Relaxed structures: Pt3TeSSe4

One point defect at a time was put into Pt3TeSSe4: Te-on-Se antisite (site 4 of 4); Pt vacancy (next to 1 S, 3 Se and 2 Te); Te-on-Pt antisite (next to 2 S and 4 Se). The perfect cell has 27 atoms. Its lattice was held, and the atoms relaxed.

A neutral Te-on-Se antisite (site 4 of 4) in Pt3TeSSe4 (Cm), 27-atom cell, relaxed in r2SCAN+D3(BJ) (VASP):
27
Lattice="-6.1663 -5.6273 -0.2487 -6.1663 5.6273 -0.2487 1.5249 0 -8.2726" pbc="T T T"
Te -2.812 -3.744 -8.374
Te -2.864 0 -8.351
Te -2.812 3.744 -8.374
Se -10.762 0 -6.334
Pt -9.123 -1.876 -5.965
Se -4.613 -1.891 -6.049
Pt -9.123 1.876 -5.965
Se -4.613 1.891 -6.049
Pt -2.979 0 -5.699
Se -7.493 0 -5.553
Se -1.35 -1.87 -5.273
Se -1.35 1.87 -5.273
Se -9.418 -1.881 -3.451
Se -9.418 1.881 -3.451
Se -3.24 0 -3.187
Pt -7.814 0 -3.035
Pt -1.623 -1.874 -2.779
Pt -1.623 1.874 -2.779
S -6.299 -1.867 -2.672
S -6.299 1.867 -2.672
S -0.11 0 -2.452
Se -7.912 -3.775 -0.49
Se -7.912 3.775 -0.49
Te -8.035 0 -0.389
Pt -6.21 -1.899 -0.281
Pt -6.21 1.899 -0.281
Pt -0.009 0 -0.068

A neutral Te-on-Se antisite (site 4 of 4) in Pt3TeSSe4 (Cm), 27-atom cell, relaxed in rev-vdW-DF2 (VASP):
27
Lattice="-6.0602 -5.6898 -0.3637 -6.0602 5.6898 -0.3637 1.3437 0 -8.2591" pbc="T T T"
Te -2.909 -3.788 -8.443
Te -2.92 0 -8.427
Te -2.909 3.788 -8.443
Se -10.758 0 -6.512
Pt -9.099 -1.897 -6.138
Se -4.706 -1.906 -6.124
Pt -9.099 1.897 -6.138
Se -4.706 1.906 -6.124
Pt -3.052 0 -5.761
Se -7.453 0 -5.75
Se -1.409 -1.893 -5.353
Se -1.409 1.893 -5.353
Se -9.315 -1.897 -3.595
Se -9.315 1.897 -3.595
Pt -7.688 0 -3.199
Se -3.252 0 -3.218
S -6.172 -1.893 -2.817
Pt -1.621 -1.896 -2.82
S -6.172 1.893 -2.817
Pt -1.621 1.896 -2.82
S -0.105 0 -2.467
Se -7.814 -3.806 -0.625
Se -7.814 3.806 -0.625
Te -7.898 0 -0.542
Pt -6.097 -1.918 -0.402
Pt -6.097 1.918 -0.402
Pt -0.031 0 -0.058

A neutral Pt vacancy (next to 1 S, 3 Se and 2 Te) in Pt3TeSSe4 (Cm), 27-atom cell, relaxed in r2SCAN+D3(BJ) (VASP) (doubtful: the cell, or its vacuum, may be too small for this result):
26
Lattice="-6.1663 -5.6273 -0.2487 -6.1663 5.6273 -0.2487 1.5249 0 -8.2726" pbc="T T T"
Te -2.711 -3.752 -8.341
Te -2.84 0 -8.345
Te -2.711 3.752 -8.341
Se -10.615 0 -6.614
Se -4.575 -1.908 -6.063
Se -4.575 1.908 -6.063
Pt -9.047 -1.886 -5.972
Pt -9.047 1.886 -5.972
Pt -2.958 0 -5.694
Se -7.45 0 -5.497
Se -1.315 -1.839 -5.2
Se -1.315 1.839 -5.2
Se -9.428 -1.82 -3.476
Se -9.428 1.82 -3.476
Se -3.295 0 -3.192
Pt -7.758 0 -3.017
S -6.293 -1.916 -2.674
Pt -1.708 -1.889 -2.744
S -6.293 1.916 -2.674
Pt -1.708 1.889 -2.744
S -0.25 0 -2.326
Se -8.246 -3.56 -0.504
Se -7.801 0 -0.474
Se -8.246 3.56 -0.504
Pt -6.187 -1.92 -0.29
Pt -6.187 1.92 -0.29

A neutral Pt vacancy (next to 1 S, 3 Se and 2 Te) in Pt3TeSSe4 (Cm), 27-atom cell, relaxed in rev-vdW-DF2 (VASP) (doubtful: the cell, or its vacuum, may be too small for this result):
26
Lattice="-6.0602 -5.6898 -0.3637 -6.0602 5.6898 -0.3637 1.3437 0 -8.2591" pbc="T T T"
Te -2.846 -3.825 -8.407
Te -2.927 0 -8.416
Te -2.846 3.825 -8.407
Se -10.633 0 -6.728
Pt -9.038 -1.904 -6.13
Se -4.677 -1.923 -6.13
Pt -9.038 1.904 -6.13
Se -4.677 1.923 -6.13
Pt -3.039 0 -5.754
Se -7.414 0 -5.689
Se -1.378 -1.868 -5.302
Se -1.378 1.868 -5.302
Se -9.323 -1.854 -3.604
Se -9.323 1.854 -3.604
Pt -7.646 0 -3.173
Se -3.287 0 -3.221
S -6.162 -1.929 -2.821
Pt -1.678 -1.907 -2.804
S -6.162 1.929 -2.821
Pt -1.678 1.907 -2.804
S -0.21 0 -2.39
Se -8.084 -3.601 -0.659
Se -8.084 3.601 -0.659
Se -7.696 0 -0.617
Pt -6.09 -1.943 -0.406
Pt -6.09 1.943 -0.406

A neutral Te-on-Pt antisite (next to 2 S and 4 Se) in Pt3TeSSe4 (Cm), 27-atom cell, relaxed in r2SCAN+D3(BJ) (VASP):
27
Lattice="-6.1663 -5.6273 -0.2487 -6.1663 5.6273 -0.2487 1.5249 0 -8.2726" pbc="T T T"
Te -2.838 -3.746 -8.358
Te -2.86 0 -8.35
Te -2.838 3.746 -8.358
Se -10.778 0 -6.319
Pt -9.136 -1.881 -5.975
Se -4.649 -1.893 -6.048
Pt -9.136 1.881 -5.975
Se -4.649 1.893 -6.048
Se -7.428 0 -5.82
Pt -3.024 0 -5.695
Se -1.378 -1.845 -5.274
Se -1.378 1.845 -5.274
Se -9.498 -1.947 -3.441
Se -9.498 1.947 -3.441
Se -3.323 0 -3.169
Te -7.662 0 -3.074
Pt -1.644 -1.83 -2.761
Pt -1.644 1.83 -2.761
S -6.109 -2.149 -2.651
S -6.109 2.149 -2.651
S -0.143 0 -2.434
Se -7.937 -3.772 -0.459
Se -7.937 3.772 -0.459
Pt -6.213 -1.907 -0.274
Se -7.97 0 -0.348
Pt -6.213 1.907 -0.274
Pt -0.034 0 -0.046

A neutral Te-on-Pt antisite (next to 2 S and 4 Se) in Pt3TeSSe4 (Cm), 27-atom cell, relaxed in rev-vdW-DF2 (VASP):
27
Lattice="-6.0602 -5.6898 -0.3637 -6.0602 5.6898 -0.3637 1.3437 0 -8.2591" pbc="T T T"
Te -2.919 -3.791 -8.434
Te -2.936 0 -8.426
Te -2.919 3.791 -8.434
Se -10.766 0 -6.503
Pt -9.103 -1.905 -6.153
Pt -9.103 1.905 -6.153
Se -4.737 -1.911 -6.118
Se -4.737 1.911 -6.118
Se -7.38 0 -6.016
Pt -3.094 0 -5.758
Se -1.427 -1.863 -5.36
Se -1.427 1.863 -5.36
Se -9.404 -1.985 -3.597
Se -9.404 1.985 -3.597
Te -7.551 0 -3.241
Se -3.332 0 -3.203
S -5.998 -2.176 -2.782
Pt -1.639 -1.845 -2.805
Pt -1.639 1.845 -2.805
S -5.998 2.176 -2.782
S -0.126 0 -2.454
Se -7.838 -3.817 -0.591
Se -7.838 3.817 -0.591
Se -7.849 0 -0.471
Pt -6.114 -1.927 -0.385
Pt -6.114 1.927 -0.385
Pt -0.043 0 -0.044
